Trigonal Ca3Ni7Ge2 from first principles

This crystal was built from Ca3Ni7Si2 (R-3m) by replacing Si by Ge.

Structure relaxed by r2SCAN in our DFT code. Relaxed separately: the hybrid HSE06 (our DFT code), PBEsol (our DFT code) and the machine-learned potential MACE-MPA-0.

Computing times, on virtual CPUs of a shared AMD EPYC server
Method | k-points | One run
r2SCAN (our DFT code) | 7×7×7 | 84 s on 1 CPU
PBEsol (our DFT code) | 7×7×7 | 58 s on 1 CPU
LAK (VASP) | 7×7×7 | not given
HSE06 (our DFT code) | 7×7×7 | 53 s on 16 CPUs
HSEsol (our DFT code) | 7×7×7 | 63 s on 12 CPUs
MACE-MPA-0 | n/a | under 1 s on 1 CPU
One run is the wall time to compute the 12-atom cell from scratch, at fixed geometry with those k-points, plus any analysis of its bands, orbitals and charges, which differs between methods.

The properties listed below are for a state with no moment on Ni. HSE06 tends to make a metal's bands too wide and its moments too large, so a GGA is often nearer to measurement. The density of states is a broadened average over interpolated bands, and can be 20% or more from the value at the Fermi level itself.

The crystal is trigonal (R-3m). Its primitive cell in POSCAR format:
Ca3Ni7Ge2
1.0
-5.1984 0 0
2.5992 -4.5019 0
2.5992 1.5006 7.7141
Ge Ca Ni
2 3 7
Direct
0.6614 0.3307 0.992
0.3386 0.6693 0.008
0 0 0
0.2837 0.1418 0.4255
0.7163 0.8582 0.5745
0 0.5 0.5
0.6633 0.5742 0.2375
0.3367 0.4258 0.7625
0.6633 0.0891 0.2375
0.3367 0.9109 0.7625
0.1484 0.5742 0.2375
0.8516 0.4258 0.7625

At 0 K, PBEsol finds no imaginary vibration at the zone centre.

Property | r2SCAN | HSE06 | PBEsol | MACE-MPA-0
Formation energy (eV/atom) | −0.289 | −0.277 | −0.348 | −0.333
Volume per atom (Å³) | 15.04 | 15.23 | 14.76 | 15.46
Bulk modulus (GPa) | 105 | n/a | 109 | 84
Density of states within 0.4 eV of E_F (states/eV per atom) | 0.57 | 0.37 | 0.61 | n/a
Shear modulus (GPa) | 53 | n/a | 55 | 44
Debye temperature from elasticity (K) | 392 | n/a | 398 | 357

It has no band gap in r2SCAN, and the states at the Fermi level are mainly Ni d. It has none in HSE06 or HSEsol either.